Relaxed structures: Ti3Ta2Nb2N7

One point defect at a time was put into Ti3Ta2Nb2N7: N vacancy (next to 3 Nb, 2 Ta and 1 Ti); Ti vacancy (site 1 of 3); Ta vacancy (site 1 of 2). The perfect cell has 42 atoms. Its lattice was held, and the atoms relaxed.

Ti3Ta2Nb2N7 (Cm), relaxed in r2SCAN:
{"group": "Cm", "cell": {"a": 7.561, "b": 2.926, "c": 13.126, "beta": 92.58}, "sites": [["N", "2a", 0.0723, 0.5, 0.9525], ["N", "2a", 0.1463, 0, 0.2414], ["N", "2a", 0.2131, 0.5, 0.5221], ["N", "2a", 0.2844, 0, 0.8077], ["N", "2a", 0.3571, 0.5, 0.096], ["N", "2a", 0.4315, 0, 0.3831], ["N", "2a", 0.4965, 0.5, 0.6633], ["Nb", "2a", 0.0003, 0, 0.8341], ["Nb", "2a", 0.0712, 0.5, 0.1182], ["Ta", "2a", 0.2111, 0.5, 0.6862], ["Ta", "2a", 0.3622, 0.5, 0.2651], ["Ti", "2a", 0.1483, 0, 0.4074], ["Ti", "2a", 0.2852, 0, 0.9766], ["Ti", "2a", 0.4206, 0, 0.5461]]}

Ti3Ta2Nb2N7 (Cm), relaxed in PBEsol:
{"group": "Cm", "cell": {"a": 7.513, "b": 2.908, "c": 13.05, "beta": 92.47}, "sites": [["N", "2a", 0.0724, 0.5, 0.9525], ["N", "2a", 0.1453, 0, 0.2411], ["N", "2a", 0.2134, 0.5, 0.5222], ["N", "2a", 0.2847, 0, 0.808], ["N", "2a", 0.357, 0.5, 0.0958], ["N", "2a", 0.4309, 0, 0.3828], ["N", "2a", 0.4973, 0.5, 0.6638], ["Nb", "2a", 0.0003, 0, 0.8343], ["Nb", "2a", 0.0711, 0.5, 0.1181], ["Ta", "2a", 0.2118, 0.5, 0.6862], ["Ta", "2a", 0.3611, 0.5, 0.2652], ["Ti", "2a", 0.1459, 0, 0.4084], ["Ti", "2a", 0.2855, 0, 0.9765], ["Ti", "2a", 0.4234, 0, 0.5451]]}

Ti3Ta2Nb2N7 (Cm), relaxed in r2SCAN+D3(BJ)-ATM:
{"group": "Cm", "cell": {"a": 7.546, "b": 2.919, "c": 13.1, "beta": 92.56}, "sites": [["N", "2a", 0.0723, 0.5, 0.9525], ["N", "2a", 0.1462, 0, 0.2414], ["N", "2a", 0.2131, 0.5, 0.5221], ["N", "2a", 0.2844, 0, 0.8077], ["N", "2a", 0.3571, 0.5, 0.0959], ["N", "2a", 0.4315, 0, 0.3832], ["N", "2a", 0.4965, 0.5, 0.6633], ["Nb", "2a", 0.0003, 0, 0.8341], ["Nb", "2a", 0.0712, 0.5, 0.1182], ["Ta", "2a", 0.2111, 0.5, 0.6862], ["Ta", "2a", 0.3621, 0.5, 0.2651], ["Ti", "2a", 0.1481, 0, 0.4075], ["Ti", "2a", 0.2852, 0, 0.9766], ["Ti", "2a", 0.4209, 0, 0.546]]}

A neutral N vacancy (next to 3 Nb, 2 Ta and 1 Ti) in Ti3Ta2Nb2N7 (Cm), 42-atom cell, relaxed in r2SCAN:
41
Lattice="3.7803 -4.3888 -0.0391 -3.7803 -4.3888 0.0391 0.4564 0 -13.1186" pbc="T T T"
Ti 2.066 -4.389 -12.913
Ti -1.724 -5.846 -12.771
Ti -1.724 -2.932 -12.771
N -0.132 -7.331 -12.481
N -0.111 -4.389 -12.49
N -0.132 -1.446 -12.481
Nb 4.158 -4.389 -10.978
Nb 0.366 -5.86 -10.938
Nb 0.366 -2.918 -10.938
N -1.787 -5.866 -10.567
N -1.787 -2.911 -10.567
Ta 2.512 -5.861 -8.996
Ta -1.274 -4.389 -8.99
Ta 2.512 -2.917 -8.996
N 0.341 -5.854 -8.705
N 0.341 -2.924 -8.705
N -3.435 -4.389 -8.644
Ti 0.856 -7.318 -7.169
Ti 0.857 -4.389 -7.177
Ti 0.856 -1.46 -7.169
N 2.42 -5.854 -6.87
N 2.42 -2.924 -6.87
N -1.363 -4.389 -6.835
Ti 2.85 -4.389 -5.366
Ti -0.927 -5.848 -5.336
Ti -0.927 -2.93 -5.336
N 0.696 -7.317 -5.031
N 0.698 -4.389 -5.034
N 0.696 -1.461 -5.031
Ta 1.162 -5.854 -3.493
Ta 1.162 -2.924 -3.493
Ta -2.62 -4.389 -3.45
N -0.998 -5.851 -3.16
N 2.783 -4.389 -3.197
N -0.998 -2.927 -3.16
Nb -0.488 -7.314 -1.551
Nb -0.488 -1.464 -1.551
Nb -0.502 -4.389 -1.548
N 1.119 -5.848 -1.282
N 1.119 -2.93 -1.282
N -2.665 -4.389 -1.228

A neutral N vacancy (next to 3 Nb, 2 Ta and 1 Ti) in Ti3Ta2Nb2N7 (Cm), 42-atom cell, relaxed in PBEsol:
41
Lattice="3.7564 -4.3622 -0.035 -3.7564 -4.3622 0.035 0.4403 0 -13.0427" pbc="T T T"
Ti 2.034 -4.362 -12.82
Ti -1.727 -5.813 -12.7
Ti -1.727 -2.912 -12.7
N -0.144 -7.286 -12.409
N -0.123 -4.362 -12.416
N -0.144 -1.438 -12.409
Nb 0.353 -5.823 -10.879
Nb 4.118 -4.362 -10.911
Nb 0.353 -2.901 -10.879
N -1.79 -5.828 -10.515
N -1.79 -2.896 -10.515
Ta 2.481 -5.824 -8.945
Ta -1.28 -4.362 -8.94
Ta 2.481 -2.901 -8.945
N 0.324 -5.82 -8.66
N 0.324 -2.905 -8.66
N -3.431 -4.362 -8.61
Ti 0.826 -7.274 -7.118
Ti 0.825 -4.362 -7.124
Ti 0.826 -1.45 -7.118
N 2.395 -5.819 -6.831
N -1.363 -4.362 -6.798
N 2.395 -2.905 -6.831
Ti -0.911 -5.813 -5.318
Ti 2.845 -4.362 -5.346
Ti -0.911 -2.911 -5.318
N 0.691 -7.273 -4.998
N 0.693 -4.362 -5.001
N 0.691 -1.452 -4.998
Ta 1.16 -5.818 -3.473
Ta 1.16 -2.907 -3.473
Ta -2.599 -4.362 -3.432
N 2.769 -4.362 -3.17
N -0.987 -5.815 -3.138
N -0.987 -2.909 -3.138
Nb -0.487 -7.269 -1.539
Nb -0.499 -4.362 -1.536
Nb -0.487 -1.456 -1.539
N 1.112 -5.812 -1.269
N 1.112 -2.912 -1.269
N -2.649 -4.362 -1.219

A neutral Ti vacancy (site 1 of 3) in Ti3Ta2Nb2N7 (Cm), 42-atom cell, relaxed in r2SCAN:
41
Lattice="3.7803 -4.3888 -0.0391 -3.7803 -4.3888 0.0391 0.4564 0 -13.1186" pbc="T T T"
Ti -1.72 -5.85 -12.792
Ti 2.059 -4.389 -12.829
Ti -1.72 -2.928 -12.792
N -0.116 -7.317 -12.49
N -0.125 -4.389 -12.497
N -0.116 -1.461 -12.49
Nb 0.385 -5.85 -10.94
Nb -3.389 -4.389 -10.905
Nb 0.385 -2.928 -10.94
N -1.773 -5.846 -10.56
N 2.005 -4.389 -10.624
N -1.773 -2.932 -10.56
Ta 2.514 -5.853 -9.033
Ta -1.257 -4.389 -8.957
Ta 2.514 -2.924 -9.033
N 0.35 -5.836 -8.695
N -3.436 -4.389 -8.653
N 0.35 -2.942 -8.695
Ti 0.803 -7.309 -7.107
Ti 1.009 -4.389 -7.076
Ti 0.803 -1.469 -7.107
N 2.41 -5.97 -6.955
N 2.41 -2.808 -6.955
N -1.389 -4.389 -6.808
Ti -0.888 -5.866 -5.386
Ti -0.888 -2.912 -5.386
N 0.824 -7.184 -5.038
N 0.533 -4.389 -4.964
N 0.824 -1.594 -5.038
Ta 1.142 -5.817 -3.479
Ta -2.714 -4.389 -3.512
Ta 1.142 -2.961 -3.479
N -1.024 -5.86 -3.172
N -1.024 -2.917 -3.172
N 2.743 -4.389 -3.11
Nb -0.524 -4.389 -1.558
Nb -0.503 -7.316 -1.548
Nb -0.503 -1.461 -1.548
N 1.103 -5.85 -1.275
N -2.682 -4.389 -1.273
N 1.103 -2.927 -1.275

A neutral Ti vacancy (site 1 of 3) in Ti3Ta2Nb2N7 (Cm), 42-atom cell, relaxed in PBEsol:
41
Lattice="3.7564 -4.3622 -0.035 -3.7564 -4.3622 0.035 0.4403 0 -13.0427" pbc="T T T"
Ti 2.031 -4.362 -12.752
Ti -1.722 -5.815 -12.719
Ti -1.722 -2.909 -12.719
N -0.128 -7.272 -12.418
N -0.136 -4.362 -12.425
N -0.128 -1.453 -12.418
Nb 0.372 -5.814 -10.881
Nb 0.372 -2.91 -10.881
Nb -3.379 -4.362 -10.85
N 1.979 -4.362 -10.567
N -1.774 -5.811 -10.509
N -1.774 -2.914 -10.509
Ta 2.484 -5.818 -8.978
Ta 2.484 -2.906 -8.978
Ta -1.262 -4.362 -8.911
N 0.336 -5.8 -8.648
N -3.426 -4.362 -8.612
N 0.336 -2.924 -8.648
Ti 0.781 -7.265 -7.059
Ti 0.781 -1.459 -7.059
Ti 0.948 -4.362 -7.027
N 2.386 -5.94 -6.916
N 2.386 -2.785 -6.916
N -1.375 -4.362 -6.777
Ti -0.883 -5.837 -5.352
Ti -0.883 -2.888 -5.352
N 0.807 -7.146 -5.007
N 0.807 -1.579 -5.007
N 0.53 -4.362 -4.93
Ta 1.143 -5.78 -3.463
Ta -2.685 -4.362 -3.503
Ta 1.143 -2.944 -3.463
N -1.013 -5.823 -3.15
N 2.73 -4.362 -3.08
N -1.013 -2.902 -3.15
Nb -0.498 -7.272 -1.537
Nb -0.519 -4.362 -1.55
Nb -0.498 -1.452 -1.537
N 1.098 -5.815 -1.261
N -2.662 -4.362 -1.263
N 1.098 -2.91 -1.261

A neutral Ta vacancy (site 1 of 2) in Ti3Ta2Nb2N7 (Cm), 42-atom cell, relaxed in r2SCAN:
41
Lattice="3.7803 -4.3888 -0.0391 -3.7803 -4.3888 0.0391 0.4564 0 -13.1186" pbc="T T T"
Ti 2.012 -4.389 -12.854
Ti -1.725 -5.859 -12.81
Ti -1.725 -2.919 -12.81
N -0.133 -7.31 -12.492
N -0.13 -4.389 -12.529
N -0.133 -1.468 -12.492
Nb 4.143 -4.389 -10.98
Nb 0.372 -5.85 -10.949
Nb 0.372 -2.927 -10.949
N -1.788 -5.847 -10.572
N 1.994 -4.389 -10.614
N -1.788 -2.931 -10.572
Ta 2.505 -5.855 -9.021
Ta -1.264 -4.389 -8.984
Ta 2.505 -2.922 -9.021
N 0.345 -5.847 -8.693
N -3.447 -4.389 -8.675
N 0.345 -2.93 -8.693
Ti 0.865 -7.347 -7.166
Ti 0.865 -1.431 -7.166
Ti 0.923 -4.389 -7.143
N 2.442 -5.829 -6.859
N 2.442 -2.949 -6.859
N -1.34 -4.389 -6.799
Ti -0.947 -5.901 -5.291
Ti -0.947 -2.877 -5.291
N 0.705 -7.154 -5.159
Ti 2.98 -4.389 -5.243
N 0.705 -1.624 -5.159
N 0.725 -4.389 -4.987
Ta 1.188 -5.881 -3.517
Ta 1.188 -2.897 -3.517
N -0.906 -5.987 -3.17
N -0.906 -2.79 -3.17
N 2.664 -4.389 -3.128
Nb -0.607 -4.389 -1.643
Nb -0.518 -7.361 -1.534
Nb -0.518 -1.416 -1.534
N 1.069 -5.863 -1.306
N 1.069 -2.915 -1.306
N -2.725 -4.389 -1.062

A neutral Ta vacancy (site 1 of 2) in Ti3Ta2Nb2N7 (Cm), 42-atom cell, relaxed in PBEsol:
41
Lattice="3.7564 -4.3622 -0.035 -3.7564 -4.3622 0.035 0.4403 0 -13.0427" pbc="T T T"
Ti 1.992 -4.362 -12.78
Ti -1.732 -5.817 -12.728
Ti -1.732 -2.907 -12.728
N -0.14 -4.362 -12.457
N -0.143 -7.266 -12.422
N -0.143 -1.458 -12.422
Nb 0.359 -5.814 -10.888
Nb 4.109 -4.362 -10.918
Nb 0.359 -2.91 -10.888
N 1.969 -4.362 -10.556
N -1.788 -5.813 -10.517
N -1.788 -2.912 -10.517
Ta 2.476 -5.818 -8.966
Ta 2.476 -2.906 -8.966
Ta -1.271 -4.362 -8.934
N 0.329 -5.812 -8.65
N -3.438 -4.362 -8.634
N 0.329 -2.912 -8.65
Ti 0.837 -7.292 -7.116
Ti 0.882 -4.362 -7.089
Ti 0.837 -1.432 -7.116
N 2.42 -5.794 -6.814
N -1.341 -4.362 -6.77
N 2.42 -2.93 -6.814
Ti -0.935 -5.85 -5.271
Ti -0.935 -2.874 -5.271
Ti 2.964 -4.362 -5.228
N 0.699 -7.117 -5.121
N 0.699 -1.607 -5.121
N 0.713 -4.362 -4.958
Ta 1.181 -5.855 -3.494
Ta 1.181 -2.87 -3.494
N -0.9 -5.943 -3.146
N 2.646 -4.362 -3.103
N -0.9 -2.782 -3.146
Nb -0.603 -4.362 -1.63
Nb -0.506 -7.316 -1.532
Nb -0.506 -1.408 -1.532
N 1.065 -5.822 -1.29
N 1.065 -2.903 -1.29
N -2.705 -4.362 -1.062

A neutral Ta vacancy (site 1 of 2) in Ti3Ta2Nb2N7 (Cm), 42-atom cell, relaxed in r2SCAN+D3(BJ)-ATM:
41
Lattice="3.7727 -4.3792 -0.038 -3.7727 -4.3792 0.038 0.4522 0 -13.0924" pbc="T T T"
Ti -1.725 -5.846 -12.784
Ti 2.006 -4.379 -12.828
Ti -1.725 -2.912 -12.784
N -0.136 -7.294 -12.468
N -0.133 -4.379 -12.505
N -0.136 -1.464 -12.468
Nb 4.132 -4.379 -10.958
Nb 0.369 -5.837 -10.928
Nb 0.369 -2.921 -10.928
N -1.787 -5.834 -10.552
N 1.988 -4.379 -10.593
N -1.787 -2.924 -10.552
Ta 2.498 -5.842 -9.002
Ta -1.263 -4.379 -8.967
Ta 2.498 -2.916 -9.002
N 0.343 -5.835 -8.674
N -3.442 -4.379 -8.658
N 0.343 -2.924 -8.674
Ti 0.86 -7.329 -7.151
Ti 0.86 -1.429 -7.151
Ti 0.917 -4.379 -7.127
N 2.435 -5.817 -6.843
N -1.34 -4.379 -6.786
N 2.435 -2.942 -6.843
Ti -0.947 -5.885 -5.281
Ti -0.947 -2.874 -5.281
Ti 2.975 -4.379 -5.233
N 0.703 -7.142 -5.146
N 0.703 -1.616 -5.146
N 0.72 -4.379 -4.978
Ta 1.184 -5.869 -3.51
Ta 1.184 -2.889 -3.51
N -0.907 -5.971 -3.164
N -0.907 -2.788 -3.164
N 2.66 -4.379 -3.123
Nb -0.607 -4.379 -1.64
Nb -0.516 -7.345 -1.533
Nb -0.516 -1.413 -1.533
N 1.067 -5.849 -1.302
N 1.067 -2.909 -1.302
N -2.719 -4.379 -1.063
